Relaxed structures: NaH2As3O9

One point defect at a time was put into NaH2As3O9: H vacancy (site 2 of 2); O vacancy (site 4 of 9); As vacancy (site 1 of 3). The perfect cell has 30 atoms. Its lattice was held, and the atoms relaxed.

A neutral H vacancy (site 2 of 2) in NaH2As3O9 (P-1), 30-atom cell, spin-polarized, relaxed in PBEsol (VASP):
29
Lattice="-7.2477 0.0122 0.0046 2.1007 -7.2649 -0.0383 2.4 3.5429 6.6963" pbc="T T T"
O -0.934 -3.209 0.125
Na -0.481 -5.721 0.253
O -2.472 -0.814 0.344
H -4.877 -4.406 0.573
As -1.519 -1.923 1.12
O 1.452 -5.013 1.442
O -0.098 -1.099 1.731
O -4.907 -2.023 2.117
O -1.552 -5.349 2.394
O -2.344 -2.836 2.356
As 1.468 -4.485 3.024
O 1.429 0.318 3.066
As 0.95 -1.469 3.18
O 0.318 -3.21 3.356
O -3.073 -0.521 3.36
As -3.68 -2.287 3.485
O -4.189 -4.063 3.626
As -4.213 0.809 3.591
H -0.803 0.698 4.113
O -1.212 1.619 4.207
O -0.399 -0.89 4.319
O 2.172 -1.724 4.547
O -2.639 -2.632 4.953
O -4.179 1.346 5.181
As -1.234 -1.795 5.576
H 2.103 0.751 6.08
O -0.273 -2.882 6.366
Na -2.25 2.052 6.395
O -1.825 -0.469 6.504

A neutral O vacancy (site 4 of 9) in NaH2As3O9 (P-1), 30-atom cell, relaxed in PBEsol (VASP):
29
Lattice="-7.2477 0.0122 0.0046 2.1007 -7.2649 -0.0383 2.4 3.5429 6.6963" pbc="T T T"
O -0.93 -3.204 0.128
Na -0.702 -5.719 0.26
O -2.418 -0.763 0.339
H -4.939 -4.499 0.464
As -1.451 -1.866 1.089
O 1.522 -5.054 1.54
O 0.005 -1.137 1.711
O -4.839 -2.016 2.194
O -1.578 -5.298 2.419
O -2.264 -2.779 2.367
H -1.942 -4.359 2.527
As 1.603 -4.493 3.102
O 1.439 0.334 3.09
As 0.977 -1.469 3.233
O -3.037 -0.408 3.289
O 0.431 -3.227 3.426
As -3.606 -2.183 3.535
As -4.221 0.827 3.643
O -4.055 -4.009 3.728
H -0.732 0.683 4.177
O -0.383 -0.933 4.327
O -1.083 1.626 4.302
O 2.248 -1.643 4.623
O -4.203 1.403 5.205
As -1.553 -1.945 5.298
H 2.133 0.73 6.082
O -0.673 -3.029 6.194
O -2.068 -0.592 6.287
Na -2.247 1.995 6.419

A neutral As vacancy (site 1 of 3) in NaH2As3O9 (P-1), 30-atom cell, spin-polarized, relaxed in PBEsol (VASP):
29
Lattice="-7.2477 0.0122 0.0046 2.1007 -7.2649 -0.0383 2.4 3.5429 6.6963" pbc="T T T"
Na -0.196 -5.795 0.233
O -0.921 -3.23 0.213
H -4.878 -4.71 0.311
O -2.528 -0.872 0.407
As -1.533 -1.937 1.185
O 1.546 -5.191 1.579
O -0.111 -1.088 1.783
O -4.808 -2.092 2.164
O -1.53 -5.385 2.42
O -2.279 -2.861 2.477
H -1.873 -4.441 2.565
O -5.772 0.305 3.018
As 1.539 -4.521 3.09
As 1.045 -1.518 3.124
O 0.371 -3.232 3.339
O -3.042 -0.52 3.347
As -4.196 0.75 3.647
O 3.102 -4.094 3.733
As -3.61 -2.275 3.68
H -0.919 0.718 4.198
O -1.224 1.66 4.33
O -0.368 -0.894 4.376
O 2.136 -1.683 4.58
O -2.735 -2.55 5.17
O -4.239 1.338 5.21
O -0.49 -1.553 5.481
O -2.289 -0.688 6.124
H 2.091 0.722 6.132
Na -2.265 1.775 6.455
